Relaxed structures from a DFT study of Ru on Zn's site in ZnSe (F-43m)

They can include metastable forms and reference structures, such as a clean host or a free molecule. Learned potentials proposed many of the starting structures, and made any amorphous part.

A periodic cell (RuSe27Zn26, atomic moments summing to 1.7 μB), relaxed in r2SCAN:
54
Lattice="-8.4998 0 8.4998 0 8.4998 8.4998 -8.4998 8.4998 0" pbc="T T T"
Zn -5.662 5.648 0.029
Zn -8.465 5.643 2.845
Zn -2.841 5.671 2.835
Zn -11.296 8.498 2.8
Se -9.904 9.907 4.239
Se -4.249 4.235 4.251
Se -7.071 7.081 4.251
Zn -2.85 2.805 5.655
Zn -8.505 2.872 5.655
Zn -0.036 5.644 5.654
Zn -11.335 5.69 5.666
Zn -5.66 5.671 5.664
Zn -8.494 8.501 5.663
Se -7.081 4.259 7.084
Se -9.916 7.09 7.086
Se -4.243 7.083 7.073
Se -12.767 9.905 7.097
Se -7.076 9.909 7.079
Se -9.928 12.706 7.073
Zn -11.338 2.866 8.49
Zn -5.661 2.868 8.508
Zn -8.5 5.679 8.499
Zn -2.837 5.651 8.468
Ru -16.992 8.499 8.505
Zn -11.341 8.502 8.506
Zn -5.66 8.501 8.493
Zn -8.5 11.322 8.499
Se -9.917 4.261 9.917
Se -12.756 7.082 9.926
Se -7.083 7.09 9.916
Se -9.921 9.909 9.921
Se -4.232 9.906 9.905
Se -7.071 12.707 9.928
Se -12.739 12.767 9.927
Se -9.869 15.521 9.884
Se -15.555 9.962 9.959
Zn -8.498 2.875 11.346
Zn -5.665 5.691 11.333
Zn -14.161 8.52 11.342
Zn -8.506 8.502 11.337
Zn -11.334 11.339 11.334
Zn -5.652 11.306 11.344
Se -9.93 12.766 12.742
Se -9.927 7.081 12.75
Se -12.748 9.93 12.752
Se -7.094 9.907 12.763
Se -15.568 12.767 12.759
Se -12.748 15.608 12.75
Zn -11.335 8.522 14.159
Zn -5.704 8.496 14.198
Zn -14.164 11.339 14.166
Se -9.939 9.957 15.549
Se -12.756 12.765 15.573
Se -15.626 15.517 15.616

A periodic cell (RuSe27Zn26, atomic moments summing to 3.4 μB), relaxed in r2SCAN:
54
Lattice="-8.4998 0 8.4998 0 8.4998 8.4998 -8.4998 8.4998 0" pbc="T T T"
Zn -5.64 5.645 0.011
Zn -5.668 2.841 2.835
Zn -8.495 5.659 2.849
Zn -2.85 0.016 2.852
Zn -5.648 8.502 2.853
Se -4.249 4.248 4.251
Se -7.083 7.081 4.253
Se -9.912 9.917 4.254
Zn -5.651 0.014 5.648
Zn -2.833 2.841 5.664
Zn -8.494 2.852 5.656
Zn -11.331 5.675 5.669
Zn -5.666 5.674 5.664
Zn -8.499 8.505 5.667
Se -7.082 4.254 7.08
Se -9.916 7.083 7.085
Se -4.252 7.081 7.081
Se -12.747 9.918 7.082
Se -7.082 9.915 7.084
Se -9.913 12.745 7.082
Zn -11.342 2.854 8.505
Zn -5.657 2.857 8.494
Zn -2.858 5.647 8.488
Zn -8.5 5.675 8.499
Zn -11.336 8.507 8.5
Zn -5.666 8.507 8.499
Zn -8.5 11.337 8.499
Ru -8.493 16.975 8.503
Se -9.916 4.255 9.92
Se -12.746 7.08 9.919
Se -7.083 7.083 9.916
Se -9.916 9.915 9.916
Se -4.252 9.917 9.919
Se -12.753 12.744 9.925
Se -7.085 12.745 9.92
Se -15.523 9.956 9.963
Se -9.994 15.524 9.964
Zn -8.507 2.855 11.344
Zn -11.335 5.674 11.336
Zn -5.669 5.676 11.329
Zn -8.501 8.507 11.331
Zn -11.333 11.338 11.331
Se -9.914 7.081 12.748
Se -7.085 9.916 12.748
Se -15.575 12.746 12.749
Se -12.747 9.927 12.752
Se -9.922 12.745 12.753
Se -12.749 15.576 12.75
Zn -11.348 8.503 14.148
Zn -8.506 5.658 14.15
Zn -14.166 11.338 14.168
Se -9.969 9.951 15.544
Se -15.504 15.52 15.536
Se -12.741 12.743 15.575

A periodic cell (RuSe27Zn26, charge +2), relaxed in r2SCAN:
54
Lattice="-8.4998 0 8.4998 0 8.4998 8.4998 -8.4998 8.4998 0" pbc="T T T"
Zn -2.867 2.877 0.08
Zn -5.615 5.629 0.059
Zn -5.666 2.856 2.839
Zn -2.846 5.675 2.846
Zn -2.878 0.077 2.878
Zn -0.073 2.877 2.864
Zn -8.441 5.626 2.888
Zn -5.628 8.45 2.872
Se -4.248 4.248 4.251
Se -7.086 7.09 4.263
Se -9.911 9.913 4.268
Zn -5.615 0.077 5.615
Zn -8.429 2.876 5.637
Zn -0.058 5.631 5.616
Zn -2.874 8.447 5.63
Zn -2.837 2.855 5.664
Zn -11.316 5.677 5.681
Zn -5.657 5.671 5.652
Zn -8.5 8.505 5.691
Zn -5.679 11.324 5.678
Se -7.085 4.274 7.084
Se -9.917 7.083 7.083
Se -4.268 7.088 7.086
Se -12.732 9.912 7.088
Se -7.084 9.916 7.084
Se -9.908 12.744 7.091
Zn -5.633 2.882 8.422
Zn -2.885 5.632 8.437
Zn -8.499 5.702 8.498
Zn -11.307 8.507 8.5
Zn -5.693 8.506 8.499
Zn -8.499 11.319 8.499
Ru -8.496 16.944 8.512
Se -9.913 4.274 9.917
Se -12.736 7.09 9.913
Se -7.081 7.082 9.918
Se -15.633 9.87 9.855
Se -9.914 9.918 9.916
Se -4.27 9.913 9.917
Se -12.754 12.737 9.927
Se -7.089 12.744 9.91
Se -9.904 15.598 9.902
Zn -5.682 5.678 11.316
Zn -8.5 8.507 11.307
Zn -11.322 11.323 11.322
Se -9.911 7.091 12.738
Se -7.088 9.912 12.736
Se -15.572 12.736 12.742
Se -12.744 15.566 12.747
Se -12.749 9.934 12.752
Se -9.929 12.734 12.758
Se -9.853 9.861 15.648
Se -12.738 12.734 15.574
Se -15.594 15.606 15.599

A periodic cell (RuSe27Zn26, charge -2, atomic moments summing to 1.7 μB), relaxed in r2SCAN:
54
Lattice="-8.4998 0 8.4998 0 8.4998 8.4998 -8.4998 8.4998 0" pbc="T T T"
Zn -5.628 8.482 2.872
Se -4.249 4.229 4.251
Se -7.081 7.047 4.259
Se -9.924 9.901 4.253
Zn -2.87 8.482 5.628
Zn -5.687 5.638 5.691
Zn -8.495 8.494 5.65
Zn -11.323 11.33 5.68
Se -7.087 4.19 7.093
Se -4.253 7.048 7.087
Se -9.913 7.063 7.087
Se -12.751 9.9 7.077
Se -7.079 9.91 7.08
Se -9.913 12.759 7.085
Ru -8.51 0.324 8.491
Zn -8.5 5.627 8.499
Zn -11.351 8.494 8.504
Zn -5.65 8.496 8.495
Zn -8.499 11.355 8.5
Zn -14.163 11.293 8.558
Zn -11.27 14.226 8.571
Se -9.836 15.675 9.846
Se -9.905 4.19 9.913
Se -12.741 7.047 9.918
Se -7.087 7.065 9.913
Se -9.919 9.91 9.92
Se -4.247 9.9 9.926
Se -12.733 12.766 9.915
Se -7.083 12.76 9.916
Se -15.467 9.917 10.036
Zn -11.309 5.638 11.312
Zn -8.506 8.496 11.348
Zn -16.943 11.294 11.341
Zn -11.347 11.35 11.346
Zn -5.679 11.33 11.318
Zn -14.156 14.157 11.344
Zn -8.568 14.223 11.277
Zn -11.289 16.934 11.291
Se -9.912 7.047 12.745
Se -7.072 9.9 12.749
Se -9.918 12.764 12.733
Se -12.75 15.584 12.75
Se -12.748 9.924 12.751
Se -15.582 12.766 12.767
Zn -8.548 11.301 14.154
Zn -14.152 11.351 14.153
Zn -16.928 14.226 14.228
Zn -11.346 14.154 14.153
Zn -14.21 16.933 14.209
Se -10.042 9.942 15.451
Se -12.765 12.764 15.584
Se -15.656 15.676 15.663
Zn -11.34 11.3 16.949
Zn -14.223 14.223 16.93

A periodic cell (RuSe27Zn26, charge -4), relaxed in r2SCAN:
54
Lattice="-8.4998 0 8.4998 0 8.4998 8.4998 -8.4998 8.4998 0" pbc="T T T"
Zn -2.036 1.902 0.517
Se -4.28 4.272 4.218
Se -7.081 7.143 4.19
Se -9.94 9.924 4.228
Zn -8.431 2.975 5.502
Zn -2.846 2.855 5.644
Zn -5.685 5.747 5.63
Zn -8.505 8.52 5.638
Zn -2.028 7.897 6.561
Se -7.07 4.301 7.036
Se -12.784 9.932 7.05
Se -4.322 7.035 7.13
Se -9.947 7.085 7.054
Se -7.08 9.928 7.064
Se -9.933 12.756 7.067
Ru -0.512 8.629 8.327
Zn -5.762 2.807 8.532
Zn -8.563 5.625 8.48
Zn -11.379 8.507 8.491
Zn -5.694 8.497 8.51
Zn -8.507 11.35 8.484
Zn -11.34 14.19 8.577
Se -15.763 9.876 9.747
Se -9.972 4.231 9.9
Se -12.826 7.118 9.879
Se -7.153 7.066 9.914
Se -9.949 9.931 9.91
Se -12.801 12.715 9.917
Se -7.084 12.793 9.857
Se -9.92 15.58 9.922
Se -4.303 9.864 9.959
Zn -14.234 8.753 11.242
Zn -5.681 11.359 11.249
Zn -8.448 2.849 11.258
Zn -11.369 5.711 11.269
Zn -5.703 5.657 11.327
Zn -8.511 14.238 11.26
Zn -11.357 16.911 11.333
Zn -8.563 8.507 11.369
Zn -11.428 11.314 11.415
Se -9.956 12.864 12.632
Se -9.933 7.033 12.739
Se -7.063 9.941 12.675
Se -12.728 9.83 12.766
Se -15.556 12.704 12.755
Se -12.804 15.549 12.784
Zn -14.008 11.355 14.132
Zn -16.92 14.19 14.139
Zn -5.77 8.455 14.186
Zn -11.417 14.077 14.195
Se -10.07 10.299 15.092
Se -15.759 15.709 15.611
Se -12.732 12.718 15.666
Zn -14.221 14.245 16.777

A periodic cell (RuSe27Zn26, charge -3, atomic moments summing to 0.9 μB), relaxed in r2SCAN:
54
Lattice="-8.4998 0 8.4998 0 8.4998 8.4998 -8.4998 8.4998 0" pbc="T T T"
Zn -2.025 2.025 0.535
Se -4.281 4.261 4.226
Se -7.108 7.119 4.194
Se -9.939 9.915 4.236
Zn -2.849 2.844 5.647
Zn -5.692 5.729 5.625
Zn -8.502 8.516 5.653
Zn -2.011 7.914 6.455
Se -7.086 4.281 7.037
Se -4.271 7.031 7.099
Se -9.94 7.079 7.061
Se -12.783 9.919 7.058
Se -7.07 9.915 7.074
Se -9.933 12.743 7.07
Zn -5.758 2.8 8.514
Zn -8.538 5.649 8.483
Zn -11.369 8.498 8.494
Zn -5.64 8.504 8.494
Zn -8.503 11.335 8.487
Zn -11.393 14.124 8.57
Se -15.729 9.89 9.807
Se -10.006 15.636 9.838
Se -9.927 4.266 9.94
Se -12.817 7.111 9.887
Se -7.105 7.076 9.9
Se -9.943 9.919 9.911
Se -12.809 12.684 9.934
Se -7.11 12.797 9.869
Se -4.272 9.896 9.953
Zn -8.569 14.286 11.21
Zn -11.388 5.706 11.288
Zn -5.701 5.651 11.332
Zn -8.536 8.502 11.34
Zn -14.222 8.695 11.272
Zn -16.941 11.353 11.309
Zn -5.691 11.371 11.259
Zn -11.418 11.288 11.419
Zn -11.389 16.926 11.352
Se -9.947 12.856 12.629
Se -9.896 7.013 12.722
Se -7.074 9.937 12.688
Se -12.74 9.817 12.766
Se -15.526 12.688 12.774
Se -12.799 15.541 12.787
Zn -8.474 11.428 14.036
Zn -16.914 14.147 14.132
Zn -5.749 8.465 14.177
Zn -13.995 11.337 14.165
Zn -11.411 14.078 14.207
Se -10.244 10.322 15.088
Se -15.738 15.681 15.579
Se -12.74 12.739 15.683
Ru -8.995 8.775 16.721
Zn -14.225 14.242 16.818

A periodic cell (RuSe27Zn26, charge -1, atomic moments summing to 2.5 μB), relaxed in r2SCAN:
54
Lattice="-8.4998 0 8.4998 0 8.4998 8.4998 -8.4998 8.4998 0" pbc="T T T"
Se -7.079 7.077 4.248
Se -9.916 9.916 4.249
Se -4.249 4.248 4.251
Zn -5.67 5.674 5.671
Zn -8.498 8.504 5.655
Zn -11.332 11.334 5.669
Se -7.079 4.243 7.081
Se -9.914 7.081 7.086
Se -4.244 7.076 7.082
Se -12.752 9.915 7.083
Se -7.083 9.913 7.085
Se -9.918 12.748 7.081
Ru -8.5 0.005 8.5
Zn -8.5 5.659 8.499
Zn -11.345 8.504 8.501
Zn -5.654 8.504 8.498
Zn -14.169 11.335 8.528
Zn -8.5 11.349 8.499
Zn -11.329 14.173 8.524
Se -9.918 4.244 9.92
Se -12.752 7.076 9.92
Se -7.084 7.082 9.916
Se -9.914 9.914 9.916
Se -4.246 9.915 9.918
Se -12.749 12.748 9.924
Se -7.079 12.748 9.92
Se -15.538 9.952 9.962
Se -9.951 15.539 9.956
Zn -11.329 5.674 11.329
Zn -5.664 5.67 11.335
Zn -14.164 8.528 11.335
Zn -8.502 8.505 11.344
Zn -16.972 11.336 11.331
Zn -11.337 11.344 11.337
Zn -5.668 11.334 11.33
Zn -8.522 14.171 11.332
Zn -11.327 16.98 11.329
Se -15.575 12.749 12.75
Se -9.918 7.076 12.754
Se -12.749 9.929 12.751
Se -7.081 9.915 12.753
Se -9.924 12.748 12.751
Se -12.749 15.578 12.75
Zn -11.334 8.529 14.164
Zn -14.162 11.345 14.162
Zn -8.527 11.336 14.167
Zn -16.976 14.172 14.168
Zn -11.336 14.169 14.163
Zn -14.172 16.98 14.171
Se -9.959 9.954 15.539
Se -15.545 15.54 15.547
Se -12.748 12.748 15.577
Zn -11.331 11.336 16.971
Zn -14.169 14.172 16.976

A periodic cell (RuSe64Zn63, atomic moments summing to 1.7 μB), relaxed in r2SCAN:
128
Lattice="-11.333 0 11.333 0 11.333 11.333 -11.333 11.333 0" pbc="T T T"
Zn -5.669 5.671 0.003
Zn -8.502 8.482 0.024
Zn -8.488 5.642 2.844
Zn -2.835 5.67 2.833
Zn -11.303 8.476 2.841
Zn -5.673 8.503 2.834
Zn -14.117 11.327 2.789
Se -4.247 4.241 4.248
Se -9.908 9.915 4.247
Se -12.735 12.746 4.235
Se -7.082 7.074 4.252
Zn -11.329 5.671 5.663
Zn -5.667 5.658 5.666
Zn -0.005 5.672 5.67
Zn -14.162 8.505 5.663
Zn -8.496 8.501 5.665
Zn -2.837 8.502 5.668
Zn -11.327 11.333 5.66
Zn -14.165 14.151 5.656
Se -7.086 4.241 7.086
Se -9.914 7.083 7.082
Se -4.251 7.075 7.082
Se -12.747 9.918 7.081
Se -7.079 9.914 7.082
Se -15.586 12.741 7.084
Se -9.913 12.747 7.08
Se -12.75 15.568 7.074
Zn -11.343 2.865 8.493
Zn -2.846 5.642 8.489
Zn -14.169 5.68 8.497
Zn -8.499 5.669 8.5
Zn -17.004 8.505 8.505
Zn -11.332 8.503 8.498
Zn -5.661 8.503 8.499
Zn -0.031 8.475 8.491
Zn -14.166 11.332 8.502
Zn -8.496 11.334 8.497
Zn -17.016 14.15 8.504
Zn -11.332 14.163 8.496
Zn -8.502 17.001 8.501
Se -9.917 4.258 9.919
Se -12.75 7.088 9.917
Se -7.08 7.085 9.915
Se -15.588 9.918 9.921
Se -9.915 9.916 9.915
Se -4.239 9.918 9.909
Se -18.44 12.743 9.932
Se -12.75 12.748 9.917
Se -7.077 12.746 9.914
Se -15.594 15.567 9.916
Se -9.913 15.576 9.914
Se -12.76 18.38 9.906
Ru -11.328 0.016 11.334
Zn -14.162 2.858 11.318
Zn -8.504 2.858 11.349
Zn -11.333 5.675 11.333
Zn -5.663 5.672 11.331
Zn -14.169 8.503 11.335
Zn -8.498 8.503 11.331
Zn -2.829 8.485 11.307
Zn -17.011 11.333 11.339
Zn -11.333 11.333 11.333
Zn -5.656 11.333 11.327
Zn -14.17 14.162 11.335
Zn -8.496 14.163 11.331
Zn -11.333 16.988 11.333
Se -12.749 4.258 12.749
Se -7.078 9.918 12.746
Se -9.916 12.748 12.75
Se -4.226 12.743 12.735
Se -15.576 18.42 12.747
Se -12.683 21.203 12.7
Se -15.586 7.085 12.752
Se -9.916 7.088 12.75
Se -18.427 9.917 12.757
Se -12.751 9.916 12.752
Se -15.588 12.746 12.753
Se -21.233 12.784 12.786
Se -18.408 15.597 12.758
Se -12.752 15.576 12.752
Se -7.072 15.567 12.75
Se -9.905 18.38 12.76
Zn -11.325 2.868 14.175
Zn -8.498 5.681 14.169
Zn -11.335 8.503 14.168
Zn -5.662 8.506 14.161
Zn -14.17 11.334 14.169
Zn -8.501 11.332 14.164
Zn -19.831 11.355 14.174
Zn -17 14.171 14.17
Zn -11.335 14.163 14.169
Zn -5.651 14.15 14.163
Zn -14.165 17.001 14.165
Se -12.752 7.084 15.585
Se -15.587 9.914 15.585
Se -9.919 9.918 15.586
Se -12.753 12.747 15.587
Se -7.08 12.741 15.583
Se -18.408 12.757 15.592
Se -21.24 15.601 15.596
Se -15.583 15.589 15.583
Se -9.915 15.568 15.592
Se -18.411 18.429 15.586
Se -12.748 18.416 15.581
Se -15.559 21.258 15.561
Zn -8.504 8.505 17.002
Zn -16.999 11.338 17
Zn -11.339 11.333 17.006
Zn -19.83 14.172 17.001
Zn -14.169 14.172 16.999
Zn -8.502 14.151 17.01
Zn -17 17.007 17
Zn -17 22.659 16.999
Se -12.758 9.915 18.42
Se -9.93 12.745 18.432
Se -15.59 12.757 18.409
Se -18.415 15.589 18.417
Se -12.758 15.6 18.405
Se -21.25 18.416 18.418
Se -15.586 18.428 18.414
Se -18.439 21.258 18.438
Zn -14.167 11.356 19.827
Zn -16.999 14.172 19.83
Zn -8.55 11.326 19.876
Se -12.766 12.782 21.219
Se -15.59 15.597 21.242
Se -18.42 18.418 21.252
Se -21.313 21.198 21.298

A periodic cell (RuSe64Zn63, charge +2), relaxed in r2SCAN:
128
Lattice="-11.333 0 11.333 0 11.333 11.333 -11.333 11.333 0" pbc="T T T"
Zn -5.665 5.666 0.017
Zn -2.873 2.875 0.069
Zn -8.455 8.458 0.056
Zn -5.683 2.853 2.85
Zn -8.487 5.658 2.848
Zn -5.654 8.49 2.848
Zn -2.881 0.064 2.881
Zn -0.063 2.876 2.873
Zn -2.85 5.687 2.85
Zn -11.278 8.457 2.879
Zn -8.462 11.279 2.872
Se -4.251 4.252 4.252
Se -7.083 7.083 4.251
Se -9.92 9.919 4.264
Se -12.747 12.746 4.267
Zn -5.666 0.018 5.666
Zn -8.486 2.852 5.652
Zn -2.848 2.853 5.681
Zn -11.318 5.666 5.669
Zn -5.667 5.671 5.667
Zn -0.016 5.667 5.665
Zn -14.161 8.503 5.685
Zn -8.487 8.489 5.68
Zn -2.848 8.49 5.654
Zn -11.332 11.334 5.703
Zn -5.667 11.322 5.667
Zn -8.504 14.162 5.68
Se -7.082 4.251 7.083
Se -9.919 7.087 7.086
Se -4.251 7.083 7.083
Se -12.752 9.914 7.09
Se -7.088 9.918 7.087
Se -15.581 12.747 7.085
Se -9.915 12.752 7.09
Se -12.748 15.581 7.087
Zn -8.451 0.065 8.451
Zn -11.271 2.875 8.463
Zn -5.651 2.853 8.484
Zn -14.161 5.679 8.506
Zn -8.485 5.686 8.483
Zn -2.847 5.658 8.486
Zn -16.982 8.504 8.506
Zn -11.329 8.508 8.505
Zn -5.682 8.489 8.485
Zn -0.056 8.457 8.454
Zn -14.161 11.34 8.505
Zn -8.507 11.331 8.506
Zn -2.873 11.277 8.463
Zn -11.339 14.163 8.505
Zn -5.68 14.162 8.505
Zn -8.504 16.983 8.504
Se -9.92 4.268 9.919
Se -12.753 7.089 9.914
Se -7.086 7.086 9.92
Se -15.576 9.915 9.915
Se -9.918 9.917 9.918
Se -4.266 9.919 9.92
Se -18.399 12.746 9.919
Se -12.749 12.749 9.917
Se -7.091 12.752 9.915
Se -15.579 15.581 9.918
Se -9.915 15.577 9.915
Se -12.746 18.403 9.921
Zn -8.46 2.877 11.267
Zn -11.333 5.708 11.333
Zn -5.668 5.667 11.316
Zn -14.161 8.508 11.338
Zn -8.506 8.508 11.329
Zn -2.88 8.458 11.276
Zn -16.963 11.334 11.334
Zn -11.334 11.336 11.333
Zn -5.705 11.334 11.332
Zn -14.161 14.163 11.328
Zn -8.507 14.164 11.338
Zn -11.334 16.968 11.334
Ru -11.33 22.636 11.338
Se -12.747 4.269 12.749
Se -15.58 7.087 12.748
Se -18.402 9.919 12.747
Se -12.749 9.917 12.749
Se -21.303 12.702 12.693
Se -9.917 12.749 12.75
Se -4.269 12.745 12.749
Se -7.088 15.58 12.749
Se -9.92 18.403 12.747
Se -12.719 21.286 12.716
Se -9.914 7.09 12.753
Se -7.09 9.914 12.753
Se -15.576 12.752 12.752
Se -18.425 15.572 12.754
Se -12.751 15.576 12.752
Se -15.578 18.419 12.758
Zn -8.505 5.68 14.161
Zn -11.338 8.509 14.161
Zn -5.685 8.504 14.161
Zn -14.161 11.331 14.161
Zn -8.506 11.34 14.161
Zn -16.987 14.162 14.162
Zn -11.329 14.163 14.161
Zn -14.163 16.984 14.163
Se -12.747 7.087 15.582
Se -15.579 9.918 15.58
Se -9.914 9.915 15.577
Se -7.086 12.747 15.583
Se -18.426 12.755 15.574
Se -12.752 12.752 15.577
Se -21.244 15.572 15.574
Se -15.585 15.58 15.585
Se -9.918 15.58 15.58
Se -18.416 18.412 15.583
Se -12.758 18.418 15.579
Se -15.577 21.239 15.578
Zn -8.505 8.504 16.981
Zn -11.335 11.334 16.963
Zn -14.163 14.162 16.988
Zn -17 17 17
Se -12.746 9.919 18.403
Se -9.92 12.746 18.401
Se -15.574 12.755 18.427
Se -18.414 15.58 18.415
Se -12.755 15.571 18.427
Se -21.241 18.419 18.422
Se -15.582 18.411 18.417
Se -18.421 21.239 18.422
Se -15.573 15.57 21.247
Se -18.421 18.419 21.242
Se -12.692 12.696 21.31
Se -21.281 21.286 21.282

A periodic cell (RuSe64Zn63, charge -1, atomic moments summing to 2.5 μB), relaxed in r2SCAN:
128
Lattice="-11.333 0 11.333 0 11.333 11.333 -11.333 11.333 0" pbc="T T T"
Ru -0.001 0.003 0
Se -9.916 9.913 4.244
Se -12.751 12.748 4.244
Se -4.25 4.248 4.25
Se -7.083 7.082 4.25
Zn -5.667 -0.001 5.667
Zn -11.336 5.667 5.667
Zn -5.667 5.668 5.667
Zn -8.506 8.507 5.661
Zn -11.333 11.334 5.65
Zn -14.16 14.162 5.661
Se -7.083 4.248 7.083
Se -9.914 7.081 7.084
Se -4.25 7.082 7.083
Se -12.748 9.915 7.082
Se -7.083 9.912 7.084
Se -9.917 12.746 7.082
Se -15.582 12.75 7.084
Se -12.751 15.581 7.084
Zn -8.506 5.661 8.506
Zn -11.335 8.498 8.498
Zn -5.661 8.507 8.506
Zn -14.168 11.332 8.498
Zn -8.498 11.336 8.498
Zn -17.006 14.161 8.506
Zn -11.331 14.169 8.498
Zn -14.161 17.006 8.505
Se -9.915 4.24 9.916
Se -12.748 7.079 9.918
Se -7.083 7.081 9.915
Se -15.584 9.915 9.918
Se -9.916 9.914 9.917
Se -4.242 9.912 9.917
Se -18.423 12.748 9.915
Se -12.749 12.748 9.916
Se -7.081 12.746 9.918
Se -15.583 15.581 9.915
Se -9.917 15.582 9.918
Se -12.75 18.42 9.916
Zn -16.999 5.667 11.331
Zn -11.333 5.65 11.333
Zn -5.667 5.667 11.335
Zn -14.168 8.498 11.331
Zn -8.498 8.498 11.335
Zn -17.016 11.333 11.332
Zn -11.333 11.334 11.333
Zn -5.65 11.333 11.333
Zn -14.168 14.169 11.335
Zn -8.498 14.168 11.331
Zn -11.333 17.015 11.333
Zn -19.838 14.16 11.363
Zn -14.16 19.838 11.363
Se -9.917 7.08 12.749
Se -18.422 9.913 12.75
Se -7.082 9.915 12.749
Se -15.584 12.746 12.748
Se -12.748 15.582 12.749
Se -12.751 4.241 12.751
Se -15.583 7.082 12.752
Se -12.749 9.914 12.75
Se -9.916 12.748 12.75
Se -4.243 12.748 12.752
Se -21.218 12.776 12.782
Se -18.405 15.592 12.753
Se -7.083 15.581 12.752
Se -15.594 18.403 12.754
Se -9.915 18.42 12.751
Se -12.777 21.218 12.779
Zn -14.16 5.662 14.16
Zn -17.005 8.507 14.16
Zn -11.331 8.498 14.168
Zn -14.168 11.336 14.168
Zn -8.498 11.332 14.168
Zn -19.837 11.36 14.162
Zn -22.637 14.161 14.161
Zn -17.002 14.168 14.168
Zn -11.335 14.168 14.168
Zn -5.661 14.161 14.16
Zn -19.831 16.998 14.168
Zn -14.168 17.001 14.169
Zn -8.506 17.006 14.16
Zn -16.998 19.831 14.168
Zn -11.361 19.837 14.161
Zn -14.16 22.636 14.16
Se -12.751 7.082 15.583
Se -15.583 9.912 15.583
Se -9.917 9.915 15.584
Se -12.748 12.746 15.585
Se -18.405 12.752 15.594
Se -7.083 12.75 15.583
Se -21.246 15.592 15.594
Se -15.582 15.58 15.583
Se -9.914 15.581 15.583
Se -18.416 18.414 15.583
Se -12.753 18.403 15.594
Se -15.594 21.245 15.595
Zn -11.331 5.667 16.999
Zn -14.16 8.507 17.005
Zn -16.999 11.337 17
Zn -11.333 11.333 17.016
Zn -19.831 14.169 16.997
Zn -14.168 14.168 17.002
Zn -8.506 14.161 17.006
Zn -16.999 17 17
Zn -19.831 19.831 17.001
Zn -14.168 19.831 16.998
Se -12.749 9.912 18.423
Se -9.914 12.748 18.423
Se -15.593 12.751 18.406
Se -18.416 15.58 18.416
Se -12.752 15.591 18.406
Se -21.245 18.403 18.405
Se -15.582 18.414 18.417
Se -18.405 21.245 18.405
Zn -14.162 11.36 19.837
Zn -16.997 14.169 19.831
Zn -11.362 14.16 19.838
Zn -19.83 17.001 19.83
Zn -14.168 16.998 19.831
Zn -22.637 19.838 19.838
Zn -17.001 19.831 19.831
Zn -19.839 22.636 19.839
Se -12.781 12.777 21.218
Se -15.593 15.591 21.247
Se -18.405 18.403 21.246
Se -21.221 21.218 21.222
Zn -14.161 14.161 22.637
Zn -19.838 19.838 22.637
